Relaxed structures: In4As2NP

A uniaxial stress strained In4As2NP along [001]. Positive strain is tensile. Indices refer to the conventional cell of the ordered crystal (Cm). The atoms and the rest of the lattice relaxed, so that the only stress is the imposed one.

In4As2NP (Cm), relaxed in BEEF-vdW (VASP):
{"group": "Cm", "cell": {"a": 15.322, "b": 4.155, "c": 7.203, "beta": 117.39}, "sites": [["As", "2a", 0.1784, 0.5, 0.014], ["As", "2a", 0.4435, 0, 0.1152], ["In", "2a", 0.0022, 0, 0.3733], ["In", "2a", 0.2516, 0, 0.9167], ["In", "2a", 0.2692, 0.5, 0.4357], ["In", "2a", 0.4824, 0, 0.7804], ["N", "2a", 0.436, 0.5, 0.5973], ["P", "2a", 0.1966, 0, 0.5274]]}

In4As2NP (Cm), relaxed in HISS+SOC (our DFT code):
{"group": "Cm", "cell": {"a": 14.942, "b": 4.05, "c": 7.012, "beta": 117.52}, "sites": [["As", "2a", 0.1782, 0.5, 0.0137], ["As", "2a", 0.4432, 0, 0.1151], ["In", "2a", 0.0021, 0, 0.3733], ["In", "2a", 0.2512, 0, 0.917], ["In", "2a", 0.27, 0.5, 0.4357], ["In", "2a", 0.4822, 0, 0.7806], ["N", "2a", 0.4365, 0.5, 0.5981], ["P", "2a", 0.1967, 0, 0.5264]]}

In4As2NP (Cm), +1% uniaxial strain along [001], relaxed in r2SCAN (our DFT code):
{"group": "Cm", "cell": {"a": 15.077, "b": 4.074, "c": 7.137, "beta": 117.85}, "sites": [["As", "2a", 0.178, 0.5, 0.0136], ["As", "2a", 0.4442, 0, 0.1154], ["In", "2a", 0.0019, 0, 0.3741], ["In", "2a", 0.2517, 0, 0.9174], ["In", "2a", 0.269, 0.5, 0.4335], ["In", "2a", 0.4816, 0, 0.7799], ["N", "2a", 0.4363, 0.5, 0.5974], ["P", "2a", 0.1973, 0, 0.5287]]}

In4As2NP (Cm), +1% uniaxial strain along [001], relaxed in PBEsol (our DFT code):
{"group": "Cm", "cell": {"a": 14.999, "b": 4.051, "c": 7.112, "beta": 117.73}, "sites": [["As", "2a", 0.1773, 0.5, 0.0138], ["As", "2a", 0.4455, 0, 0.1155], ["In", "2a", 0.0022, 0, 0.3751], ["In", "2a", 0.2527, 0, 0.9191], ["In", "2a", 0.2687, 0.5, 0.433], ["In", "2a", 0.4805, 0, 0.7766], ["N", "2a", 0.436, 0.5, 0.597], ["P", "2a", 0.1972, 0, 0.5299]]}

In4As2NP (Cm), +1% uniaxial strain along [001], relaxed in HSE06 (our DFT code):
{"group": "Cm", "cell": {"a": 15.064, "b": 4.066, "c": 7.13, "beta": 117.85}, "sites": [["As", "2a", 0.1785, 0.5, 0.0145], ["As", "2a", 0.4441, 0, 0.1148], ["In", "2a", 0.0014, 0, 0.3738], ["In", "2a", 0.2517, 0, 0.9167], ["In", "2a", 0.2693, 0.5, 0.4345], ["In", "2a", 0.482, 0, 0.7801], ["N", "2a", 0.4363, 0.5, 0.5974], ["P", "2a", 0.1968, 0, 0.5282]]}

In4As2NP (Cm), +1% uniaxial strain along [001], relaxed in HISS+SOC (our DFT code):
{"group": "Cm", "cell": {"a": 14.947, "b": 4.035, "c": 7.084, "beta": 117.8}, "sites": [["As", "2a", 0.1787, 0.5, 0.0154], ["As", "2a", 0.444, 0, 0.1141], ["In", "2a", 0.0013, 0, 0.3728], ["In", "2a", 0.2515, 0, 0.9168], ["In", "2a", 0.2692, 0.5, 0.4352], ["In", "2a", 0.4824, 0, 0.7802], ["N", "2a", 0.4364, 0.5, 0.5969], ["P", "2a", 0.1966, 0, 0.5286]]}

In4As2NP (Cm), +2% uniaxial strain along [001], relaxed in r2SCAN (our DFT code):
{"group": "Cm", "cell": {"a": 15.088, "b": 4.057, "c": 7.207, "beta": 118.11}, "sites": [["As", "2a", 0.1786, 0.5, 0.0155], ["As", "2a", 0.4449, 0, 0.1142], ["In", "2a", 0.001, 0, 0.3736], ["In", "2a", 0.2522, 0, 0.9173], ["In", "2a", 0.2683, 0.5, 0.4332], ["In", "2a", 0.4818, 0, 0.7793], ["N", "2a", 0.4362, 0.5, 0.5962], ["P", "2a", 0.197, 0, 0.5307]]}

In4As2NP (Cm), +2% uniaxial strain along [001], relaxed in PBEsol (our DFT code):
{"group": "Cm", "cell": {"a": 15.007, "b": 4.034, "c": 7.182, "beta": 118.03}, "sites": [["As", "2a", 0.1779, 0.5, 0.0155], ["As", "2a", 0.4463, 0, 0.1146], ["In", "2a", 0.0014, 0, 0.3748], ["In", "2a", 0.2531, 0, 0.9188], ["In", "2a", 0.2679, 0.5, 0.4325], ["In", "2a", 0.4807, 0, 0.7762], ["N", "2a", 0.4358, 0.5, 0.5959], ["P", "2a", 0.1969, 0, 0.5318]]}

In4As2NP (Cm), +2% uniaxial strain along [001], relaxed in HSE06 (our DFT code):
{"group": "Cm", "cell": {"a": 15.067, "b": 4.053, "c": 7.2, "beta": 118.12}, "sites": [["As", "2a", 0.179, 0.5, 0.016], ["As", "2a", 0.4449, 0, 0.1139], ["In", "2a", 0.0006, 0, 0.3732], ["In", "2a", 0.252, 0, 0.9167], ["In", "2a", 0.2685, 0.5, 0.4341], ["In", "2a", 0.4821, 0, 0.7795], ["N", "2a", 0.4362, 0.5, 0.5962], ["P", "2a", 0.1967, 0, 0.5303]]}

In4As2NP (Cm), +2% uniaxial strain along [001], relaxed in HISS+SOC (our DFT code):
{"group": "Cm", "cell": {"a": 14.957, "b": 4.021, "c": 7.154, "beta": 118.1}, "sites": [["As", "2a", 0.1792, 0.5, 0.0169], ["As", "2a", 0.4446, 0, 0.1132], ["In", "2a", 0.0006, 0, 0.3725], ["In", "2a", 0.2518, 0, 0.9166], ["In", "2a", 0.2686, 0.5, 0.4346], ["In", "2a", 0.4825, 0, 0.7798], ["N", "2a", 0.4363, 0.5, 0.5959], ["P", "2a", 0.1965, 0, 0.5306]]}

In4As2NP (Cm), +3% uniaxial strain along [001], relaxed in r2SCAN (our DFT code):
{"group": "Cm", "cell": {"a": 15.093, "b": 4.042, "c": 7.278, "beta": 118.37}, "sites": [["As", "2a", 0.1791, 0.5, 0.0171], ["As", "2a", 0.4457, 0, 0.1134], ["In", "2a", 0.0003, 0, 0.3731], ["In", "2a", 0.2525, 0, 0.9172], ["In", "2a", 0.2677, 0.5, 0.4328], ["In", "2a", 0.4819, 0, 0.7787], ["N", "2a", 0.436, 0.5, 0.5951], ["P", "2a", 0.1969, 0, 0.5326]]}

In4As2NP (Cm), +3% uniaxial strain along [001], relaxed in PBEsol (our DFT code):
{"group": "Cm", "cell": {"a": 15.011, "b": 4.018, "c": 7.253, "beta": 118.29}, "sites": [["As", "2a", 0.1784, 0.5, 0.0172], ["As", "2a", 0.4473, 0, 0.1137], ["In", "2a", 0.0004, 0, 0.3743], ["In", "2a", 0.2537, 0, 0.9189], ["In", "2a", 0.2671, 0.5, 0.4321], ["In", "2a", 0.4808, 0, 0.7752], ["N", "2a", 0.4356, 0.5, 0.5946], ["P", "2a", 0.1967, 0, 0.5339]]}

In4As2NP (Cm), +3% uniaxial strain along [001], relaxed in BEEF-vdW (VASP):
{"group": "Cm", "cell": {"a": 15.346, "b": 4.111, "c": 7.419, "beta": 118.26}, "sites": [["As", "2a", 0.1799, 0.5, 0.0182], ["As", "2a", 0.446, 0, 0.113], ["In", "2a", 0.2528, 0, 0.9164], ["In", "2a", 0.2669, 0.5, 0.4342], ["In", "2a", 0.4828, 0, 0.7785], ["In", "2a", 0.5, 0.5, 0.3724], ["N", "2a", 0.4353, 0.5, 0.5938], ["P", "2a", 0.1963, 0, 0.5334]]}

In4As2NP (Cm), +3% uniaxial strain along [001], relaxed in HSE06 (our DFT code):
{"group": "Cm", "cell": {"a": 15.069, "b": 4.04, "c": 7.271, "beta": 118.39}, "sites": [["As", "2a", 0.1794, 0.5, 0.0175], ["As", "2a", 0.4457, 0, 0.1133], ["In", "2a", 0.2523, 0, 0.9167], ["In", "2a", 0.2678, 0.5, 0.4336], ["In", "2a", 0.4822, 0, 0.7788], ["In", "2a", 0.4998, 0.5, 0.3727], ["N", "2a", 0.436, 0.5, 0.595], ["P", "2a", 0.1967, 0, 0.5324]]}

In4As2NP (Cm), +3% uniaxial strain along [001], relaxed in HISS+SOC (our DFT code):
{"group": "Cm", "cell": {"a": 14.963, "b": 4.007, "c": 7.224, "beta": 118.38}, "sites": [["As", "2a", 0.0547, 0.5, 0.8875], ["As", "2a", 0.3204, 0, 0.9817], ["In", "2a", 0.0001, 0, 0.628], ["In", "2a", 0.0174, 0.5, 0.2208], ["In", "2a", 0.2321, 0, 0.5659], ["In", "2a", 0.248, 0.5, 0.0835], ["N", "2a", 0.0639, 0, 0.4052], ["P", "2a", 0.3035, 0.5, 0.4675]]}

In4As2NP (Cm), +3% uniaxial strain along [001], other dimensions held, relaxed in r2SCAN (our DFT code):
{"group": "Cm", "cell": {"a": 15.164, "b": 4.09, "c": 7.278, "beta": 118.26}, "sites": [["As", "2a", 0.0551, 0.5, 0.8852], ["As", "2a", 0.3205, 0, 0.9842], ["In", "2a", 0.0177, 0.5, 0.2199], ["In", "2a", 0.2318, 0, 0.5663], ["In", "2a", 0.2482, 0.5, 0.0839], ["In", "2a", 0.4998, 0.5, 0.6272], ["N", "2a", 0.0639, 0, 0.4041], ["P", "2a", 0.3029, 0.5, 0.4692]]}

In4As2NP (Cm), +3% uniaxial strain along [001], other dimensions held, relaxed in PBEsol (our DFT code):
{"group": "Cm", "cell": {"a": 15.089, "b": 4.067, "c": 7.253, "beta": 118.12}, "sites": [["As", "2a", 0.1789, 0.5, 0.0162], ["As", "2a", 0.4461, 0, 0.1148], ["In", "2a", 0.0004, 0, 0.3739], ["In", "2a", 0.2528, 0, 0.9175], ["In", "2a", 0.2679, 0.5, 0.4333], ["In", "2a", 0.4814, 0, 0.777], ["N", "2a", 0.4358, 0.5, 0.5956], ["P", "2a", 0.1968, 0, 0.5317]]}

In4As2NP (Cm), +3% uniaxial strain along [001], other dimensions held, relaxed in HSE06 (our DFT code):
{"group": "Cm", "cell": {"a": 15.12, "b": 4.09, "c": 7.271, "beta": 118.16}, "sites": [["As", "2a", 0.0551, 0.5, 0.8855], ["As", "2a", 0.3202, 0, 0.9835], ["In", "2a", 0.0003, 0, 0.6277], ["In", "2a", 0.0174, 0.5, 0.22], ["In", "2a", 0.2317, 0, 0.5654], ["In", "2a", 0.2484, 0.5, 0.0843], ["N", "2a", 0.0639, 0, 0.4042], ["P", "2a", 0.3031, 0.5, 0.4692]]}

In4As2NP (Cm), +3% uniaxial strain along [001], other dimensions held, relaxed in HISS+SOC (our DFT code):
{"group": "Cm", "cell": {"a": 15.041, "b": 4.049, "c": 7.224, "beta": 118.23}, "sites": [["As", "2a", 0.18, 0.5, 0.0174], ["As", "2a", 0.4445, 0, 0.1133], ["In", "2a", 0.2515, 0, 0.9157], ["In", "2a", 0.2685, 0.5, 0.4352], ["In", "2a", 0.483, 0, 0.7804], ["In", "2a", 0.4998, 0.5, 0.3718], ["N", "2a", 0.4362, 0.5, 0.5954], ["P", "2a", 0.1965, 0, 0.5309]]}
